Computed properties of Y2Mo2Ge2C (C2/m)

The starting structure is a calculated one from the Alexandria database (agm002258636).

How was it computed?
r2SCAN: meta-GGA DFT (our DFT code), gave the structure
HSE06: hybrid DFT (our DFT code), at the r2SCAN geometry
PBEsol: plane-wave DFT (our DFT code), relaxed for itself

Computing times, on virtual CPUs of a shared AMD EPYC server
Method | k-points | One run
r2SCAN (our DFT code) | 12×12×7 | 2.9 min on 1 CPU
r2SCAN (GPAW) | 12×12×7 | not given
PBEsol (our DFT code) | 12×12×7 | 2 min on 1 CPU
MS-B86bl (VASP) | 12×12×7 | not given
r2SCAN (our DFT code, second run) | 12×12×7 | 2.7 min on 4 CPUs
HSE06 (our DFT code) | 11×11×7 | 79 s on 12 CPUs
One run is the wall time to compute the 7-atom cell from scratch, at fixed geometry with those k-points, plus any analysis of its bands, orbitals and charges, which differs between methods.

The formation energy's elemental references include diamond-cubic C. HSE06 tends to make a metal's bands too wide and its moments too large, so a GGA is often nearer to measurement. The density of states is a broadened average over interpolated bands, and can be 20% or more from the value at the Fermi level itself.

Where are the atoms?
The crystal is monoclinic (C2/m). Its primitive cell in fractional coordinates:
a, b, c = 5.867, 5.867, 7.174 Å; α, β, γ = 121.98°, 121.98°, 38.25°
C 0 0 0
Ge 0.1375 0.1375 0.6606
Ge 0.8625 0.8625 0.3394
Y 0.4288 0.4288 0.7095
Y 0.5712 0.5712 0.2905
Mo 0.204 0.204 0.078
Mo 0.796 0.796 0.922

What does the calculation predict?
Property | Method and value
Formation energy (eV/atom) | r2SCAN gives −0.666, PBEsol gives −0.616
Volume per atom (Å³) | r2SCAN gives 18.08, PBEsol gives 17.63
Bulk modulus (GPa) | PBEsol gives 140
Density of states at E_F (states/eV per atom) | r2SCAN gives 0.26, HSE06 gives 0.18, PBEsol gives 0.28
Shear modulus (GPa) | PBEsol gives 71
Debye temperature from elasticity (K) | PBEsol gives 404

It has no band gap in r2SCAN. It has none in HSE06 either.

What is known of its stability?
At 0 K, PBEsol finds no imaginary vibration at the zone centre.